Relaxed structures: ZrMoS4

Sheets with different numbers of (100) layers were taken from layered ZrMoS4, stacked as in the bulk. Indices refer to the conventional cell of the ordered crystal (Cm). On the hexagonal axes of the simpler crystal in which Zr and Mo aren't told apart, (100) is of the type {0001}. Each sheet stands free in vacuum, and its atoms and in-plane lattice relaxed.

A sheet of ZrMoS4 (Cm), 1 layer, relaxed in PBE+D3(BJ) (VASP):
6
Lattice="5.8634 0 0 0 3.3152 0 0 0 16.1852" pbc="T T F"
S 1.066 1.658 6.488
S 3.802 0 6.556
Zr 0.044 0 8.091
Mo 2.925 1.658 8.091
S 3.802 0 9.626
S 1.066 1.658 9.694

A sheet of ZrMoS4 (Cm), 2 layers, relaxed in PBE+D3(BJ) (VASP):
12
Lattice="5.8549 0 0 0 3.3127 0 0 0 22.0066" pbc="T T F"
S 3.785 0 6.532
S 1.061 1.656 6.455
Zr 0.04 0 8.05
Mo 2.912 1.656 8.075
S 3.807 0 9.597
S 1.066 1.656 9.655
S 5.823 0 12.351
S 2.712 1.656 12.404
Mo 1.829 0 13.919
Zr 4.799 1.656 13.957
S 5.833 0 15.549
S 2.693 1.656 15.474
